Relaxed structures: Ta2Nb6AsP7

In Ta2Nb6AsP7, one Nb atom in 12 (site 4 of 4) was replaced by Mo or W. All runs used one cell of 32 atoms, in which the atoms and the lattice relaxed.

Ta2Nb6AsP7 (Amm2), relaxed in SOGGA (VASP):
{"group": "Amm2", "cell": {"a": 3.331, "b": 6.64, "c": 22.515}, "sites": [["As", "2b", 0.5, 0, 0.1661], ["Nb", "2a", 0, 0, 0.2531], ["Nb", "2b", 0.5, 0, 0.3757], ["Nb", "4d", 0, 0.2424, 0.6234], ["Nb", "4e", 0.5, 0.2486, 0.9996], ["P", "2a", 0, 0, 0.0412], ["P", "2a", 0, 0, 0.5391], ["P", "2b", 0.5, 0, 0.6662], ["P", "4d", 0, 0.2499, 0.4163], ["P", "4e", 0.5, 0.2489, 0.7921], ["Ta", "2a", 0, 0, 0.7507], ["Ta", "2b", 0.5, 0, 0.8756]]}

Ta2Nb6AsP7 (Amm2), relaxed in r2SCAN+SOC (our DFT code) (doubtful: the k-mesh, or the interpolation on it, may be too coarse):
{"group": "Amm2", "cell": {"a": 3.351, "b": 6.687, "c": 23.026}, "sites": [["As", "2a", 0, 0, 0.1665], ["Nb", "2a", 0, 0, 0.3753], ["Nb", "2b", 0.5, 0, 0.2527], ["Nb", "4d", 0, 0.2486, 0.9994], ["Nb", "4e", 0.5, 0.2426, 0.6236], ["P", "2a", 0, 0, 0.6667], ["P", "2b", 0.5, 0, 0.0414], ["P", "2b", 0.5, 0, 0.5396], ["P", "4d", 0, 0.2479, 0.7922], ["P", "4e", 0.5, 0.2493, 0.9162], ["Ta", "2a", 0, 0, 0.8752], ["Ta", "2b", 0.5, 0, 0.7503]]}

Mo substituting for Nb (site 4 of 4) in Ta2Nb6AsP7 (Amm2), 1 in 12, relaxed in r2SCAN (our DFT code):
32
Lattice="0 6.6763 0 6.7017 0 0 3.3508 -3.3382 -11.4505" pbc="T T T"
P 5.026 0 -10.537
P 8.377 0 -10.535
P 5.026 3.338 -10.503
P 8.377 3.338 -10.492
Nb 5.026 -1.632 -8.615
Nb 8.377 -1.623 -8.606
Nb 5.026 1.632 -8.615
Nb 8.377 1.623 -8.606
P 3.354 0 -7.635
P 6.699 0 -7.635
As 3.365 3.338 -7.618
As 6.688 3.338 -7.618
Ta 5.026 0 -5.723
Ta 8.377 0 -5.734
Nb 1.675 3.338 -5.656
Mo 5.026 3.338 -5.655
P 3.371 1.67 -4.771
P 6.681 1.67 -4.771
P 3.371 5.006 -4.771
P 6.681 5.006 -4.771
Ta 3.358 0 -2.87
Ta 6.694 0 -2.87
Nb 3.352 3.338 -2.868
Nb 6.7 3.338 -2.868
P 1.675 1.662 -1.922
P 5.026 1.664 -1.917
P 1.675 5.014 -1.922
P 5.026 5.012 -1.917
Nb 3.35 1.661 -0.012
Nb 6.703 1.661 -0.012
Nb 3.35 5.016 -0.012
Nb 6.703 5.016 -0.012

Mo substituting for Nb (site 4 of 4) in Ta2Nb6AsP7 (Amm2), 1 in 12, relaxed in PBEsol (our DFT code):
32
Lattice="0 6.6352 0 6.6633 0 0 3.3317 -3.3176 -11.3229" pbc="T T T"
P 4.997 0 -10.425
P 8.329 0 -10.423
P 4.997 3.318 -10.388
P 8.329 3.318 -10.378
Nb 4.997 -1.621 -8.517
Nb 8.329 -1.613 -8.51
Nb 4.997 1.621 -8.517
Nb 8.329 1.613 -8.51
P 3.334 0 -7.557
P 6.661 0 -7.557
As 3.344 3.318 -7.538
As 6.651 3.318 -7.538
Ta 4.997 0 -5.66
Ta 8.329 0 -5.667
Nb 1.666 3.318 -5.592
Mo 4.997 3.318 -5.592
P 3.352 1.663 -4.72
P 6.643 1.663 -4.72
P 3.352 4.973 -4.72
P 6.643 4.973 -4.72
Ta 3.339 0 -2.833
Ta 6.656 0 -2.833
Nb 3.335 3.318 -2.831
Nb 6.66 3.318 -2.831
P 1.666 1.655 -1.9
P 4.997 1.657 -1.894
P 1.666 4.98 -1.9
P 4.997 4.978 -1.894
Nb 3.331 1.65 -0.008
Nb 6.664 1.65 -0.008
Nb 3.331 4.985 -0.008
Nb 6.664 4.985 -0.008

Mo substituting for Nb (site 4 of 4) in Ta2Nb6AsP7 (Amm2), 1 in 12, relaxed in SOGGA (VASP):
32
Lattice="0 6.6174 0 6.6481 0 0 3.324 -3.3087 -11.2587" pbc="T T T"
P 4.986 0 -10.368
P 8.31 0 -10.367
P 4.986 3.309 -10.33
P 8.31 3.309 -10.32
Nb 4.986 -1.615 -8.469
Nb 8.31 -1.609 -8.462
Nb 4.986 1.615 -8.469
Nb 8.31 1.609 -8.462
P 3.326 0 -7.519
P 6.647 0 -7.519
As 3.336 3.309 -7.498
As 6.636 3.309 -7.498
Ta 4.986 0 -5.627
Ta 8.31 0 -5.634
Nb 1.662 3.309 -5.557
Mo 4.986 3.309 -5.559
P 3.344 1.66 -4.694
P 6.628 1.66 -4.694
P 3.344 4.957 -4.694
P 6.628 4.957 -4.694
Ta 3.331 0 -2.815
Ta 6.641 0 -2.815
Nb 3.327 3.309 -2.813
Nb 6.645 3.309 -2.813
P 1.662 1.653 -1.889
P 4.986 1.655 -1.882
P 1.662 4.964 -1.889
P 4.986 4.963 -1.882
Nb 3.323 1.646 -0.006
Nb 6.649 1.646 -0.006
Nb 3.323 4.971 -0.006
Nb 6.649 4.971 -0.006

Mo substituting for Nb (site 4 of 4) in Ta2Nb6AsP7 (Amm2), 1 in 12, relaxed in r2SCAN+SOC (our DFT code):
32
Lattice="0 6.6766 0 6.7004 0 0 3.3502 -3.3383 -11.4503" pbc="T T T"
P 5.025 0 -10.537
P 8.375 0 -10.535
P 5.025 3.338 -10.503
P 8.375 3.338 -10.491
Nb 5.025 -1.632 -8.615
Nb 8.375 -1.623 -8.606
Nb 5.025 1.632 -8.615
Nb 8.375 1.623 -8.606
P 3.353 0 -7.635
P 6.698 0 -7.635
As 3.364 3.338 -7.618
As 6.687 3.338 -7.618
Ta 5.025 0 -5.722
Ta 8.375 0 -5.734
Nb 1.675 3.338 -5.656
Mo 5.025 3.338 -5.655
P 3.371 1.67 -4.771
P 6.68 1.67 -4.771
P 3.371 5.007 -4.771
P 6.68 5.007 -4.771
Ta 3.358 0 -2.871
Ta 6.693 0 -2.871
Nb 3.352 3.338 -2.867
Nb 6.699 3.338 -2.867
P 1.675 1.662 -1.922
P 5.025 1.664 -1.917
P 1.675 5.015 -1.922
P 5.025 5.013 -1.917
Nb 3.349 1.661 -0.012
Nb 6.701 1.661 -0.012
Nb 3.349 5.016 -0.012
Nb 6.701 5.016 -0.012

W substituting for Nb (site 4 of 4) in Ta2Nb6AsP7 (Amm2), 1 in 12, relaxed in r2SCAN (our DFT code):
32
Lattice="0 6.6774 0 6.7014 0 0 3.3507 -3.3387 -11.445" pbc="T T T"
P 5.026 0 -10.531
P 8.377 0 -10.53
P 5.026 3.339 -10.496
P 8.377 3.339 -10.486
Nb 5.026 -1.63 -8.608
Nb 8.377 -1.623 -8.603
Nb 5.026 1.63 -8.608
Nb 8.377 1.623 -8.603
P 3.35 0 -7.633
P 6.702 0 -7.633
As 3.365 3.339 -7.615
As 6.687 3.339 -7.615
Ta 5.026 0 -5.725
Ta 8.377 0 -5.731
Nb 1.675 3.339 -5.655
W 5.026 3.339 -5.65
P 3.372 1.672 -4.77
P 6.68 1.672 -4.77
P 3.372 5.005 -4.77
P 6.68 5.005 -4.77
Ta 3.357 0 -2.871
Ta 6.695 0 -2.871
Nb 3.356 3.339 -2.866
Nb 6.696 3.339 -2.866
P 1.675 1.663 -1.923
P 5.026 1.662 -1.915
P 1.675 5.014 -1.923
P 5.026 5.016 -1.915
Nb 3.349 1.661 -0.01
Nb 6.703 1.661 -0.01
Nb 3.349 5.017 -0.01
Nb 6.703 5.017 -0.01

W substituting for Nb (site 4 of 4) in Ta2Nb6AsP7 (Amm2), 1 in 12, relaxed in PBEsol (our DFT code):
32
Lattice="0 6.6341 0 6.6646 0 0 3.3323 -3.317 -11.3214" pbc="T T T"
P 4.998 0 -10.422
P 8.331 0 -10.423
P 4.998 3.317 -10.385
P 8.331 3.317 -10.377
Nb 4.998 -1.618 -8.514
Nb 8.331 -1.612 -8.51
Nb 4.998 1.618 -8.514
Nb 8.331 1.612 -8.51
P 3.331 0 -7.557
P 6.666 0 -7.557
As 3.344 3.317 -7.54
As 6.653 3.317 -7.54
Ta 4.998 0 -5.664
Ta 8.331 0 -5.667
Nb 1.666 3.317 -5.593
W 4.998 3.317 -5.589
P 3.351 1.662 -4.719
P 6.646 1.662 -4.719
P 3.351 4.972 -4.719
P 6.646 4.972 -4.719
Ta 3.339 0 -2.833
Ta 6.658 0 -2.833
Nb 3.339 3.317 -2.83
Nb 6.658 3.317 -2.83
P 1.666 1.657 -1.9
P 4.998 1.654 -1.892
P 1.666 4.977 -1.9
P 4.998 4.98 -1.892
Nb 3.331 1.65 -0.007
Nb 6.666 1.65 -0.007
Nb 3.331 4.984 -0.007
Nb 6.666 4.984 -0.007

W substituting for Nb (site 4 of 4) in Ta2Nb6AsP7 (Amm2), 1 in 12, relaxed in SOGGA (VASP):
32
Lattice="0 6.6174 0 6.6476 0 0 3.3238 -3.3087 -11.2603" pbc="T T T"
P 4.986 0 -10.368
P 8.309 0 -10.369
P 4.986 3.309 -10.33
P 8.309 3.309 -10.323
Nb 4.986 -1.613 -8.468
Nb 8.309 -1.608 -8.465
Nb 4.986 1.613 -8.468
Nb 8.309 1.608 -8.465
P 3.323 0 -7.521
P 6.648 0 -7.521
As 3.334 3.309 -7.503
As 6.637 3.309 -7.503
Ta 4.986 0 -5.633
Ta 8.309 0 -5.635
Nb 1.662 3.309 -5.561
W 4.986 3.309 -5.558
P 3.341 1.66 -4.693
P 6.63 1.66 -4.693
P 3.341 4.958 -4.693
P 6.63 4.958 -4.693
Ta 3.33 0 -2.816
Ta 6.642 0 -2.816
Nb 3.33 3.309 -2.812
Nb 6.641 3.309 -2.812
P 1.662 1.655 -1.889
P 4.986 1.653 -1.881
P 1.662 4.963 -1.889
P 4.986 4.965 -1.881
Nb 0.001 1.646 -0.005
Nb 3.323 1.646 -0.005
Nb 0.001 4.971 -0.005
Nb 3.323 4.971 -0.005

W substituting for Nb (site 4 of 4) in Ta2Nb6AsP7 (Amm2), 1 in 12, relaxed in r2SCAN+SOC (our DFT code):
32
Lattice="0 6.6744 0 6.6999 0 0 3.3499 -3.3372 -11.449" pbc="T T T"
P 5.025 0 -10.535
P 8.375 0 -10.533
P 5.025 3.337 -10.5
P 8.375 3.337 -10.49
Nb 5.025 -1.628 -8.612
Nb 8.375 -1.623 -8.606
Nb 5.025 1.628 -8.612
Nb 8.375 1.623 -8.606
P 3.35 0 -7.635
P 6.7 0 -7.635
As 3.365 3.337 -7.617
As 6.685 3.337 -7.617
Ta 5.025 0 -5.728
Ta 8.375 0 -5.734
Nb 1.675 3.337 -5.657
W 5.025 3.337 -5.652
P 3.371 1.671 -4.771
P 6.679 1.671 -4.771
P 3.371 5.003 -4.771
P 6.679 5.003 -4.771
Ta 3.357 0 -2.872
Ta 6.693 0 -2.872
Nb 3.356 3.337 -2.867
Nb 6.694 3.337 -2.867
P 1.675 1.662 -1.923
P 5.025 1.661 -1.915
P 1.675 5.012 -1.923
P 5.025 5.013 -1.915
Nb 3.349 1.66 -0.011
Nb 6.701 1.66 -0.011
Nb 3.349 5.015 -0.011
Nb 6.701 5.015 -0.011

W substituting for Nb (site 4 of 4) in Ta2Nb6AsP7 (Amm2), 1 in 12, relaxed in HSE06 (our DFT code):
32
Lattice="0 6.6362 0 6.6809 0 0 3.3404 -3.3181 -11.3476" pbc="T T T"
P 5.011 0 -10.442
P 8.351 0 -10.44
P 5.011 3.318 -10.409
P 8.351 3.318 -10.401
Nb 5.011 -1.623 -8.533
Nb 8.351 -1.618 -8.529
Nb 5.011 1.623 -8.533
Nb 8.351 1.618 -8.529
P 3.339 0 -7.582
P 6.682 0 -7.582
As 3.353 3.318 -7.557
As 6.668 3.318 -7.557
Ta 5.011 0 -5.675
Ta 8.351 0 -5.678
Nb 1.67 3.318 -5.601
W 5.011 3.318 -5.6
P 3.359 1.665 -4.734
P 6.662 1.665 -4.734
P 3.359 4.971 -4.734
P 6.662 4.971 -4.734
Ta 3.348 0 -2.843
Ta 6.674 0 -2.843
Nb 3.347 3.318 -2.84
Nb 6.674 3.318 -2.84
P 1.67 1.659 -1.905
P 5.011 1.657 -1.896
P 1.67 4.978 -1.905
P 5.011 4.979 -1.896
Nb 0.002 1.652 -0.002
Nb 3.338 1.652 -0.002
Nb 0.002 4.985 -0.002
Nb 3.338 4.985 -0.002
